Relaxed structures: CeZn5

Biaxial strain was applied to CeZn5 in the (11-20) plane. Positive strain is tensile. The atoms and the rest of the lattice relaxed, so that the only stress is the imposed one.

CeZn5 (P6/mmm), -1.2% biaxial strain in the (11-20) plane, spin-polarized, relaxed in PBEsol (GPAW):
{"group": "Cmmm", "cell": {"a": 5.324, "b": 9.005, "c": 4.129}, "sites": [["Ce", "2a", 0, 0, 0], ["Zn", "2c", 0, 0.5, 0.5], ["Zn", "4f", 0.25, 0.25, 0.5], ["Zn", "4i", 0, 0.3351, 0]]}

CeZn5 (P6/mmm), +1.2% biaxial strain in the (11-20) plane, spin-polarized, relaxed in PBEsol (GPAW):
{"group": "Cmmm", "cell": {"a": 5.206, "b": 9.224, "c": 4.23}, "sites": [["Ce", "2a", 0, 0, 0], ["Zn", "2c", 0, 0.5, 0.5], ["Zn", "4f", 0.25, 0.25, 0.5], ["Zn", "4i", 0, 0.3314, 0]]}

CeZn5 (P6/mmm), +2.4% biaxial strain in the (11-20) plane, spin-polarized, relaxed in PBEsol (GPAW):
{"group": "Cmmm", "cell": {"a": 5.155, "b": 9.333, "c": 4.28}, "sites": [["Ce", "2a", 0, 0, 0], ["Zn", "2c", 0, 0.5, 0.5], ["Zn", "4f", 0.25, 0.25, 0.5], ["Zn", "4i", 0, 0.3293, 0]]}

CeZn5 (P6/mmm), +2.4% biaxial strain in the (11-20) plane, other dimensions held, spin-polarized, relaxed in PBEsol (GPAW):
{"group": "Cmmm", "cell": {"a": 5.262, "b": 9.333, "c": 4.28}, "sites": [["Ce", "2a", 0, 0, 0], ["Zn", "2c", 0, 0.5, 0.5], ["Zn", "4f", 0.25, 0.25, 0.5], ["Zn", "4i", 0, 0.3312, 0]]}
